Tetragonal Cu3BS4 from first principles

Cu3BS4 was modelled from Cu3AlS4 (I-42m) by replacing Al by B.

The geometry is from r2SCAN (500 eV cutoff) under symmetry constraints. Values from the hybrid HSE06 and PBEsol follow a separate relaxation.

Computing times, on virtual CPUs of a shared AMD EPYC server
Method | k-points | One run
r2SCAN | 9×9×9 | 86 s on 1 CPU
PBEsol | 9×9×9 | 43 s on 1 CPU
r2SCAN+D3(BJ)-ATM+SOC | 9×9×9 | 80 s on 2 CPUs
HSE06 | 7×7×7 | 71 s on 6 CPUs
PBEsol+DMFT (w2dynamics) | 8×8×8 | not given
One run is the wall time to compute the 8-atom cell from scratch, at fixed geometry with those k-points, plus any analysis of its bands, orbitals and charges, which differs between methods. DMFT's k-points and times are for primitive cells, which can have fewer atoms, and one run covers its bands and all the iterations of its loop.

The formation energy's elemental references include the S8 molecule. The resistivity is only the part that phonons cause in a perfect, ordered crystal, by the Boltzmann equation with harmonic phonons and no thermal expansion. In tests, half of 74 compounds measured 1.1 to 2 times r2SCAN's value, or 1.2 to 2.1 times PBEsol's, in part from their defects. A quarter measured more, carbides often several times as much, and a few about a third less than was computed. The mean over directions is the inverse of the mean conductivity, and is near a polycrystal's value. HSE06 tends to make a metal's bands too wide and its moments too large, so a GGA is often nearer to measurement.

{"space_group": "I-42m (No. 121)", "abc_angstrom": [5.016, 5.016, 9.967], "angles": [90, 90, 90], "sites": [["B", "2b", 0, 0, 0.5], ["S", "8i", 0.2786, 0.2786, 0.1128], ["Cu", "2a", 0, 0, 0], ["Cu", "4d", 0, 0.5, 0.25]]}

At 0 K, r2SCAN finds no imaginary vibration in a supercell of 64 atoms.

Formation energy (eV/atom): r2SCAN gives −0.422, HSE06 gives −0.311, PBEsol gives −0.368
Volume per atom (Å³): r2SCAN gives 15.68, HSE06 gives 15.87, PBEsol gives 15.30
Resistivity from phonons at 300 K (mean over directions), in μΩ cm: r2SCAN gives 31.4, PBEsol gives 29.5
Bulk modulus (GPa): HSE06 gives 96, PBEsol gives 109

It has no band gap in r2SCAN, and the states at the Fermi level are mainly S p and Cu d. It has none in HSE06 either. Dynamical mean-field theory (PBEsol+DMFT in w2dynamics; U = 9.4 eV and J = 0.98 eV on Cu d; a static U of 3 eV on S p) describes the paramagnet at 600 K. Such results depend on U and J, and some true Mott insulators stay metals. The paramagnet is a Fermi liquid. It has a mass enhancement of 1.0 and no large unscreened d moment.